Relaxed structures: HfTe5

Sheets with different numbers of (001) layers were taken from layered HfTe5, stacked as in the bulk. Each sheet stands free in vacuum, and its atoms and in-plane lattice relaxed.

HfTe5 (Cm), relaxed in rVV10 (our DFT code):
{"group": "Cm", "cell": {"a": 14.087, "b": 4.037, "c": 8.89, "beta": 127.59}, "sites": [["Hf", "2a", 0.004, 0, 0.0095], ["Te", "2a", 0.0156, 0.5, 0.2701], ["Te", "2a", 0.0581, 0, 0.7321], ["Te", "2a", 0.1985, 0.5, 0.2029], ["Te", "2a", 0.257, 0.5, 0.9181], ["Te", "2a", 0.3666, 0, 0.6905]]}

HfTe5 (Cm), relaxed in r2SCAN+D3(BJ) (our DFT code):
{"group": "Cm", "cell": {"a": 13.863, "b": 3.976, "c": 8.893, "beta": 127.56}, "sites": [["Hf", "2a", 0.4975, 0.5, 0.9927], ["Te", "2a", 0.1322, 0.5, 0.3077], ["Te", "2a", 0.244, 0, 0.0805], ["Te", "2a", 0.303, 0, 0.8007], ["Te", "2a", 0.4404, 0.5, 0.2616], ["Te", "2a", 0.4831, 0, 0.7336]]}

HfTe5 (Cm), relaxed in LDA (GPAW):
{"group": "Cm", "cell": {"a": 13.539, "b": 3.889, "c": 8.614, "beta": 127.84}, "sites": [["Hf", "2a", 0.4952, 0.5, 0.9888], ["Te", "2a", 0.1375, 0.5, 0.3117], ["Te", "2a", 0.2412, 0, 0.0804], ["Te", "2a", 0.2971, 0, 0.7973], ["Te", "2a", 0.4449, 0.5, 0.2701], ["Te", "2a", 0.4844, 0, 0.7284]]}

A sheet of HfTe5 (Cm), 1 layer, relaxed in HSE06+D3 (VASP):
6
Lattice="7.2831 0.0353 0 -1.0869 3.7925 0 0 0 17.0835" pbc="T T F"
Te 0.644 2.237 6.602
Te 5.236 1.5 6.954
Hf 0.013 0.004 8.417
Te 2.881 0.826 8.896
Te 3.956 3.186 10.183
Te -0.448 1.924 10.613

A sheet of HfTe5 (Cm), 1 layer, relaxed in rVV10 (our DFT code):
6
Lattice="7.3732 0.0178 0 -1.1098 3.8724 0 0 0 17.0835" pbc="T T F"
Te 0.668 2.287 6.561
Te 5.235 1.5 6.927
Hf 6.255 3.888 8.378
Te 2.888 0.828 8.918
Te 4.02 3.247 10.262
Te -0.393 1.983 10.619

A sheet of HfTe5 (Cm), 1 layer, relaxed in r2SCAN+D3(BJ) (our DFT code):
6
Lattice="7.2776 0.017 0 -1.0957 3.8233 0 0 0 17.0835" pbc="T T F"
Te 0.646 2.254 6.581
Te 5.19 1.487 6.954
Hf 0.005 0.001 8.394
Te 2.866 0.821 8.911
Te 3.961 3.204 10.219
Te -0.42 1.948 10.606

A sheet of HfTe5 (Cm), 1 layer, relaxed in LDA (GPAW):
6
Lattice="7.0719 0.0041 0 -1.0713 3.7382 0 0 0 17.0835" pbc="T T F"
Te 0.668 2.214 6.623
Te 4.959 1.421 6.999
Hf 5.99 3.739 8.359
Te 2.75 0.788 8.907
Te 3.87 3.132 10.226
Te -0.352 1.922 10.55

A sheet of HfTe5 (Cm), 2 layers, relaxed in HSE06+D3 (VASP):
12
Lattice="7.2585 0.0284 0 -1.0868 3.7923 0 0 0 24.1283" pbc="T T F"
Te 0.68 2.247 6.548
Te 5.243 1.502 6.907
Hf 0.05 0.014 8.361
Te 2.906 0.833 8.867
Te 3.982 3.193 10.145
Te -0.4 1.937 10.548
Te 2.678 0.768 13.67
Te 6.156 3.816 14.072
Hf 0.976 2.332 15.497
Te 3.829 3.149 15.999
Te 6 1.719 17.284
Te 1.611 0.462 17.701

A sheet of HfTe5 (Cm), 2 layers, relaxed in rVV10 (our DFT code):
12
Lattice="7.3532 0.0099 0 -1.111 3.8766 0 0 0 24.1283" pbc="T T F"
Te 0.696 2.297 6.548
Te 5.236 1.501 6.92
Hf 0.018 0.005 8.36
Te 2.906 0.833 8.933
Te 4.038 3.255 10.268
Te -0.352 1.997 10.588
Te 2.735 0.784 13.568
Te 6.169 3.866 14.018
Hf 0.973 2.376 15.415
Te 3.853 3.202 15.99
Te 6.113 1.752 17.326
Te 1.707 0.489 17.665

A sheet of HfTe5 (Cm), 2 layers, relaxed in r2SCAN+D3(BJ) (our DFT code):
12
Lattice="7.2466 0.0079 0 -1.0958 3.8237 0 0 0 24.1283" pbc="T T F"
Te 0.678 2.263 6.563
Te 5.183 1.485 6.947
Hf 0.037 0.011 8.37
Te 2.886 0.827 8.93
Te 3.984 3.211 10.222
Te -0.369 1.963 10.573
Te 2.677 0.767 13.597
Te 6.093 3.815 14.042
Hf 0.963 2.345 15.43
Te 3.805 3.159 15.984
Te 6.01 1.722 17.285
Te 1.646 0.472 17.654

A sheet of HfTe5 (Cm), 2 layers, relaxed in LDA (GPAW):
12
Lattice="7.0592 -0.0001 0 -1.0716 3.7393 0 0 0 24.1283" pbc="T T F"
Te 0.721 2.23 6.741
Te 4.996 1.432 7.113
Hf 0.038 0.011 8.476
Te 2.794 0.801 9.033
Te 3.907 3.143 10.351
Te -0.292 1.94 10.659
Te 2.628 0.753 13.5
Te 5.836 3.696 13.956
Hf 0.907 2.283 15.272
Te 3.652 3.07 15.864
Te 5.868 1.682 17.165
Te 1.645 0.471 17.469

A sheet of HfTe5 (Cm), 3 layers, relaxed in HSE06+D3 (VASP):
18
Lattice="7.2488 0.0257 0 -1.0867 3.792 0 0 0 31.1731" pbc="T T F"
Te 0.704 2.253 6.521
Te 5.255 1.506 6.883
Hf 0.074 0.021 8.333
Te 2.925 0.838 8.845
Te 4.002 3.199 10.122
Te -0.372 1.945 10.522
Te 2.709 0.776 13.618
Te 0.012 0.003 14.028
Hf 1.009 2.341 15.442
Te 3.858 3.157 15.969
Te 6.034 1.729 17.242
Te 1.653 0.474 17.636
Te 3.647 3.097 20.737
Te 0.952 2.324 21.144
Hf 3.032 0.869 22.563
Te 5.881 1.685 23.071
Te 0.804 0.23 24.356
Te 2.585 2.792 24.77

A sheet of HfTe5 (Cm), 3 layers, relaxed in rVV10 (our DFT code):
18
Lattice="7.3471 0.0072 0 -1.1115 3.8783 0 0 0 31.1731" pbc="T T F"
Te 0.744 2.312 6.546
Te 5.277 1.512 6.916
Hf 0.064 0.018 8.358
Te 2.949 0.845 8.93
Te 4.078 3.267 10.266
Te -0.305 2.011 10.584
Te 2.75 0.788 13.558
Te 6.168 3.866 14.012
Hf 0.985 2.381 15.398
Te 3.865 3.206 16.005
Te 6.129 1.756 17.329
Te 1.735 0.497 17.632
Te 3.702 3.159 20.613
Te 0.893 2.354 21.066
Hf 3.051 0.874 22.46
Te 5.928 1.699 23.041
Te 0.842 0.241 24.375
Te 2.675 2.865 24.711

A sheet of HfTe5 (Cm), 3 layers, relaxed in r2SCAN+D3(BJ) (our DFT code):
18
Lattice="7.2371 0.0053 0 -1.0958 3.8236 0 0 0 31.1731" pbc="T T F"
Te 0.706 2.271 6.554
Te 5.201 1.491 6.941
Hf 0.067 0.019 8.362
Te 2.91 0.834 8.924
Te 4.008 3.218 10.217
Te -0.339 1.972 10.566
Te 2.701 0.774 13.581
Te 6.101 3.817 14.037
Hf 0.99 2.353 15.409
Te 3.829 3.166 16.001
Te 6.043 1.732 17.284
Te 1.686 0.483 17.621
Te 3.637 3.111 20.646
Te 0.901 2.327 21.095
Hf 3.019 0.865 22.48
Te 5.857 1.679 23.038
Te 0.824 0.236 24.339
Te 2.609 2.817 24.705

A sheet of HfTe5 (Cm), 3 layers, relaxed in LDA (GPAW):
18
Lattice="7.0531 -0.0025 0 -1.072 3.7404 0 0 0 31.1731" pbc="T T F"
Te 0.729 2.233 6.861
Te 4.996 1.432 7.236
Hf 0.046 0.013 8.595
Te 2.799 0.802 9.158
Te 3.914 3.146 10.474
Te -0.283 1.943 10.78
Te 2.67 0.765 13.616
Te 5.864 3.704 14.076
Hf 0.946 2.295 15.384
Te 3.69 3.081 15.997
Te 5.908 1.693 17.29
Te 1.695 0.486 17.575
Te 3.584 3.051 20.419
Te 0.802 2.254 20.881
Hf 2.936 0.841 22.189
Te 5.678 1.627 22.792
Te 0.846 0.242 24.089
Te 2.605 2.771 24.387
